Relaxed structures: Sc8Si4TeSe3

In Sc8Si4TeSe3, every Si atom was replaced by Ge or Sn. Each began in the structure of Sc8Si4TeSe3, and the atoms and the lattice relaxed within its symmetry.

Sc8Si4TeSe3 (R-3m), relaxed in GAM (VASP):
{"group": "R-3m", "cell": {"a": 7.717, "c": 19.558}, "sites": [["Sc", "6c", 0, 0, 0.2572], ["Sc", "18h", 0.0071, 0.5035, 0.7411], ["Se", "9d", 0, 0.5, 0.5], ["Si", "3a", 0, 0, 0], ["Si", "9e", 0, 0.5, 0], ["Te", "3b", 0, 0, 0.5]]}

Sc8Si4TeSe3 (R-3m), relaxed in r2SCAN+SOC (our DFT code):
{"group": "R-3m", "cell": {"a": 7.785, "c": 19.487}, "sites": [["Sc", "6c", 0, 0, 0.2552], ["Sc", "18h", 0.0072, 0.5036, 0.7431], ["Se", "9d", 0, 0.5, 0.5], ["Si", "3a", 0, 0, 0], ["Si", "9e", 0, 0.5, 0], ["Te", "3b", 0, 0, 0.5]]}

Sc8Si4TeSe3 (R-3m), relaxed in B1WC (VASP):
{"group": "R-3m", "cell": {"a": 7.696, "c": 19.228}, "sites": [["Sc", "6c", 0, 0, 0.2548], ["Sc", "18h", 0.0073, 0.5036, 0.7435], ["Se", "9d", 0, 0.5, 0.5], ["Si", "3a", 0, 0, 0], ["Si", "9e", 0, 0.5, 0], ["Te", "3b", 0, 0, 0.5]]}

Sc8Ge4TeSe3 (R-3m), relaxed in PBEsol (our DFT code):
{"group": "R-3m", "cell": {"a": 7.719, "c": 19.24}, "sites": [["Ge", "3a", 0, 0, 0], ["Ge", "9e", 0, 0.5, 0], ["Sc", "6c", 0, 0, 0.2535], ["Sc", "18h", 0.0078, 0.5039, 0.7445], ["Se", "9d", 0, 0.5, 0.5], ["Te", "3b", 0, 0, 0.5]]}

Sc8Ge4TeSe3 (R-3m), relaxed in r2SCAN+SOC (our DFT code):
{"group": "R-3m", "cell": {"a": 7.833, "c": 19.471}, "sites": [["Ge", "3a", 0, 0, 0], ["Ge", "9e", 0, 0.5, 0], ["Sc", "6c", 0, 0, 0.2551], ["Sc", "18h", 0.0069, 0.5035, 0.7432], ["Se", "9d", 0, 0.5, 0.5], ["Te", "3b", 0, 0, 0.5]]}

Sc8Sn4TeSe3 (R-3m), relaxed in PBEsol (our DFT code):
{"group": "R-3m", "cell": {"a": 7.862, "c": 20.327}, "sites": [["Sc", "6c", 0, 0, 0.2445], ["Sc", "18h", 0.0099, 0.505, 0.7529], ["Se", "9d", 0, 0.5, 0.5], ["Sn", "3a", 0, 0, 0], ["Sn", "9e", 0, 0.5, 0], ["Te", "3b", 0, 0, 0.5]]}

Sc8Sn4TeSe3 (R-3m), relaxed in r2SCAN+SOC (our DFT code):
{"group": "R-3m", "cell": {"a": 8.047, "c": 20.309}, "sites": [["Sc", "6c", 0, 0, 0.2474], ["Sc", "18h", 0.0084, 0.5042, 0.7506], ["Se", "9d", 0, 0.5, 0.5], ["Sn", "3a", 0, 0, 0], ["Sn", "9e", 0, 0.5, 0], ["Te", "3b", 0, 0, 0.5]]}

Sc8Sn4TeSe3 (R-3m), relaxed in B1WC (VASP):
{"group": "R-3m", "cell": {"a": 7.864, "c": 20.267}, "sites": [["Sc", "6c", 0, 0, 0.2456], ["Sc", "18h", 0.0088, 0.5044, 0.7524], ["Se", "9d", 0, 0.5, 0.5], ["Sn", "3a", 0, 0, 0], ["Sn", "9e", 0, 0.5, 0], ["Te", "3b", 0, 0, 0.5]]}

Sc8Ge4TeSe3 (R-3m), held on the lattice of Sc8Si4TeSe3, relaxed in r2SCAN (our DFT code):
{"group": "R-3m", "cell": {"a": 7.787, "c": 19.488}, "sites": [["Ge", "3a", 0, 0, 0], ["Ge", "9e", 0, 0.5, 0], ["Sc", "6c", 0, 0, 0.2549], ["Sc", "18h", 0.007, 0.5035, 0.7434], ["Se", "9d", 0, 0.5, 0.5], ["Te", "3b", 0, 0, 0.5]]}

Sc8Ge4TeSe3 (R-3m), held on the lattice of Sc8Si4TeSe3, relaxed in PBEsol (our DFT code):
{"group": "R-3m", "cell": {"a": 7.655, "c": 19.292}, "sites": [["Ge", "3a", 0, 0, 0], ["Ge", "9e", 0, 0.5, 0], ["Sc", "6c", 0, 0, 0.2533], ["Sc", "18h", 0.0079, 0.5039, 0.7447], ["Se", "9d", 0, 0.5, 0.5], ["Te", "3b", 0, 0, 0.5]]}

Sc8Ge4TeSe3 (R-3m), held on the lattice of Sc8Si4TeSe3, relaxed in r2SCAN+SOC (our DFT code):
{"group": "R-3m", "cell": {"a": 7.784, "c": 19.494}, "sites": [["Ge", "3a", 0, 0, 0], ["Ge", "9e", 0, 0.5, 0], ["Sc", "6c", 0, 0, 0.255], ["Sc", "18h", 0.007, 0.5035, 0.7433], ["Se", "9d", 0, 0.5, 0.5], ["Te", "3b", 0, 0, 0.5]]}
